HfTiAs2Br2 (Pm)

The starting structure is that of TiTe2 (P-3m1), with Te replaced by equal parts of As and Br and half of the Ti replaced by Hf in one ordered arrangement.

Method
The geometry is from PBE+D3(BJ) (VASP, 450 eV cutoff) under symmetry constraints. Single-point runs followed with the hybrid HSEsol (VASP). Values from the machine-learned potential MACE-MPA-0+D3(BJ) follow a separate relaxation.

Computing times, on virtual CPUs of a shared server
Method | k-points | One run
PBE+D3(BJ) (VASP) | 4×7×4 | not given
r2SCAN (GPAW) | 4×7×4 | 3.3 min on 2 CPUs
HSEsol (VASP) | 2×4×2 | not given
MACE-MPA-0+D3(BJ) | n/a | under 1 s on 1 CPU
One run is the wall time to compute the 6-atom cell from scratch, at fixed geometry with those k-points, plus any analysis of its bands, orbitals and charges, which differs between methods.

The formation energy's elemental references include the Br2 molecule.

Structure
data_HfTiAs2Br2
_symmetry_space_group_name_H-M 'Pm'
_symmetry_Int_Tables_number 6
_cell_length_a 6.135
_cell_length_b 3.65
_cell_length_c 6.321
_cell_angle_alpha 90
_cell_angle_beta 90
_cell_angle_gamma 90
loop_
_atom_site_label
_atom_site_fract_x
_atom_site_fract_y
_atom_site_fract_z
Ti1 0.9741 0 0.0016
As1 0.7453 0 0.322
As2 0.7546 0.5 0.8451
Br1 0.2682 0.5 0.1618
Br2 0.2754 0 0.671
Hf1 0.9824 0.5 0.4984

Stability
At 0 K, PBE+D3(BJ) finds no imaginary vibration at the zone centre.

Properties
Property | PBE+D3(BJ) | HSEsol | MACE-MPA-0+D3(BJ)
Band gap (eV) | 0.94 | 1.59 | n/a
Formation energy (eV/atom) | −0.878 | n/a | −0.896
Volume per atom (Å³) | 23.59 | n/a | 24.69
Bulk modulus (GPa) | 33 | n/a | 31
Harmonic-mean electron mass (m_e) | 1.119 | n/a | n/a

In PBE+D3(BJ) the gap is indirect; the valence edge is mainly Ti d, As p and Br p.